NiCr2S2O10 (P-1)

The starting structure is that of NiTe2V2O10 (P-1), with V replaced by Cr, and Te replaced by S.

VASP relaxed the atoms and the lattice in PBE+U, with PBE PAW potentials (O, S, Cr_pv, Ni_pv), a 520 eV cutoff, Gaussian smearing of 0.05 eV, U = 3.7 eV on Cr d, U = 6.2 eV on Ni d and 5×4×4 k-points along the computed cell's own vectors. r2SCAN was run once at that geometry, with no U, from the same starting spins. Its potential for Cr has the 3p shell in the core. The spins are collinear and spin–orbit coupling is left out, so no moment has an orbital part. An atom's moment is the part within a sphere round it, so the atoms' moments needn't add up to the cell's. In a test, such moments on V to Ni lay typically 0.2 to 0.4 μB from measured ordered moments. In a test, a search of spin orders like the one below ended with antiparallel spins for three in four known antiferromagnets, and with parallel ones for seven in eight ferromagnets.

Computing times, on virtual CPUs of a shared server
Method | k-points | Work | Runs | Total CPU time
PBE+U (VASP) | 5×4×4 | 1 cell of 15 atoms, relaxed | 5 | 94 min
r2SCAN (VASP) | 5×4×4 | 1 cell of 15 atoms, fixed geometry | 1 | 35 min
A total includes any relaxation, mostly from another method's geometry, and further runs for band edges, spin states, other properties or references, whose cells and meshes can differ.

The PBE+U formation energy is against the pure elements, each relaxed by the same method but with no U on Cr or Ni. It includes the fitted corrections of Wang et al. (2021) that the Materials Project uses: −0.687 eV for each O, −1.999 eV for each Cr and −2.541 eV for each Ni. In a test on known compounds, such values lay typically 0.05 eV per atom from measured enthalpies, and over 0.18 in one case of ten. It doesn't show whether the crystal is stable against other compounds.

The crystal is triclinic (P-1). Its 15-atom cell in JSON:
{"lattice_angstrom": [[5.0126, -0.0548, 0.1191], [1.8524, 5.9673, -0.2127], [2.5784, -0.3651, 6.0177]], "species": ["O", "O", "O", "O", "O", "O", "O", "O", "O", "O", "S", "S", "Cr", "Cr", "Ni"], "fractional": [[0.0074, 0.5175, 0.3127], [0.9926, 0.4825, 0.6873], [0.6335, 0.3613, 0.1423], [0.3665, 0.6387, 0.8577], [0.2888, 0.1756, 0.9127], [0.7112, 0.8244, 0.0873], [0.6081, 0.3042, 0.5564], [0.3919, 0.6958, 0.4436], [0.7107, 0.9059, 0.6025], [0.2893, 0.0941, 0.3975], [0.3809, 0.8723, 0.2562], [0.6191, 0.1277, 0.7438], [0.6676, 0.6083, 0.6124], [0.3324, 0.3917, 0.3876], [0.0, 0.5, 0.0]]}

Spin moments in μB, in the same order of atoms:
PBE+U: −0.10 −0.10 −0.32 −0.32 −0.01 −0.01 −0.04 −0.04 −0.01 −0.01 −0.02 −0.02 1.67 1.67 1.77
r2SCAN: −0.02 −0.02 −0.24 −0.24 0.02 0.02 −0.02 −0.02 0.01 0.01 −0.01 −0.01 1.46 1.46 1.59

Property | Method and value
Net spin moment of the 15-atom cell | PBE+U gives 4.00 μB, r2SCAN gives 3.98 μB
Formation energy | PBE+U gives −1.537 eV/atom
Volume | PBE+U gives 11.89 Å³ per atom

In PBE+U the state given has parallel spins, and a gap at the computed k-points. Its spins started with sizes of 4 μB on Cr and 3 μB on Ni. The crystal was first relaxed from a start with parallel spins, and two other patterns of signs were then tried at that geometry. The first state is the one given. The nearest other had antiparallel spins that cancel, and lay 20 meV per atom of Cr or Ni above it. An order that wasn't tried may lie lower. The relaxation kept the symmetry of the atoms and their starting spins. Any distortions of under 0.02 Å were then averaged out.